Computed properties of ScInZnSe3 (Cmcm)

The starting structure is a calculated one from the Open Quantum Materials Database.

The DFT code relaxed the cell in HSE06, with the DFT code's soft PAW datasets, plane waves to 420 eV, Gaussian smearing of 0.02 eV. That geometry also served for the hybrid HISS. A copy was also relaxed with r2SCAN and the machine-learned potential PET-OMat-S.

Computing times, on virtual CPUs of a shared AMD EPYC server
Method | k-points | One run
HSE06 | 6×6×2 | 93 s on 4 CPUs
r2SCAN | 6×6×2 | 74 s on 1 CPU
r2SCAN (second run) | 6×6×2 | 46 s on 1 CPU
HISS | 4×4×1 | 47 s on 2 CPUs
PET-OMat-S | n/a | under 1 s on 1 CPU
One run is the wall time to compute the 12-atom cell from scratch, at fixed geometry with those k-points, plus any analysis of its bands, orbitals and charges, which differs between methods.

HISS is a doubly range-separated hybrid on PBE, with exact exchange only at middle range.

data_ScInZnSe3
_symmetry_space_group_name_H-M 'Cmcm'
_symmetry_Int_Tables_number 63
_cell_length_a 3.948
_cell_length_b 14.653
_cell_length_c 10.455
_cell_angle_alpha 90
_cell_angle_beta 90
_cell_angle_gamma 90
loop_
_atom_site_label
_atom_site_fract_x
_atom_site_fract_y
_atom_site_fract_z
Sc1 0 0 0
Zn1 0 0.5364 0.25
Se1 0 0.0666 0.75
Se2 0 0.6233 0.0523
In1 0 0.2483 0.25

Sc has 6 Se at 2.73 to 2.79 Å; Zn has 4 Se at 2.43 to 2.49 Å; In has 6 Se at 3.35 to 3.39 Å.

Property | Method and value
Band gap (eV) | HSE06 gives 1.85, r2SCAN gives 1.41, HISS gives 2.07
Formation energy (eV/atom) | HSE06 gives −1.146, r2SCAN gives −1.154, PET-OMat-S gives −0.996
Volume per atom (Å³) | HSE06 gives 25.20, r2SCAN gives 24.86, PET-OMat-S gives 25.39
Harmonic-mean hole mass (m_e) | r2SCAN gives 0.79
Highest TO phonon at Γ (cm⁻¹) | PET-OMat-S gives 251

In HSE06 the gap is indirect. PBEsol in a DFT program disagrees on the harmonic-mean hole mass, giving 1.22 m_e.

At 0 K, PBEsol in a DFT program finds no imaginary vibration at the zone centre, though PET-OMat-S finds almost no stiffness against one strain.